Relaxed structures: InGa2P2As

In InGa2P2As, one As atom in 5 was replaced by S, Ge or Te. All runs used one cell of 30 atoms, in which the atoms and the lattice relaxed.

S substituting for As in InGa2P2As (I-4m2), 1 in 5, relaxed in PBE (VASP):
{"group": "I-4", "cell": {"a": 9.06, "c": 17.338}, "sites": [["As", "8g", 0.1025, 0.7998, 0.7492], ["Ga", "4e", 0, 0, 0.333], ["Ga", "8g", 0.0978, 0.299, 0.8334], ["Ga", "8g", 0.1006, 0.2991, 0.1657], ["In", "2a", 0, 0, 0], ["In", "8g", 0.1013, 0.2997, 0.5015], ["P", "4f", 0, 0.5, 0.5908], ["P", "8g", 0.0967, 0.799, 0.4094], ["P", "8g", 0.1006, 0.7989, 0.0904], ["S", "2c", 0, 0.5, 0.25]]}

Ge substituting for As in InGa2P2As (I-4m2), 1 in 5, relaxed in PBE (VASP):
{"group": "I-4", "cell": {"a": 9.066, "c": 17.265}, "sites": [["As", "8g", 0.0983, 0.3004, 0.0006], ["Ga", "4f", 0, 0.5, 0.5837], ["Ga", "8g", 0.0985, 0.8019, 0.4181], ["Ga", "8g", 0.1017, 0.801, 0.0833], ["Ge", "2b", 0, 0, 0.5], ["In", "2c", 0, 0.5, 0.25], ["In", "8g", 0.0991, 0.7999, 0.7492], ["P", "4e", 0, 0, 0.1598], ["P", "8g", 0.1002, 0.3005, 0.3403], ["P", "8g", 0.1017, 0.3002, 0.6596]]}

Te substituting for As in InGa2P2As (I-4m2), 1 in 5, relaxed in PBE (VASP):
{"group": "I-4", "cell": {"a": 9.144, "c": 17.409}, "sites": [["As", "8g", 0.0966, 0.799, 0.7494], ["Ga", "4e", 0, 0, 0.3332], ["Ga", "8g", 0.1005, 0.3009, 0.8333], ["Ga", "8g", 0.1083, 0.2825, 0.1592], ["In", "2a", 0, 0, 0], ["In", "8g", 0.0975, 0.3017, 0.4999], ["P", "4f", 0, 0.5, 0.5907], ["P", "8g", 0.1009, 0.8027, 0.4109], ["P", "8g", 0.1025, 0.8011, 0.0891], ["Te", "2c", 0, 0.5, 0.25]]}
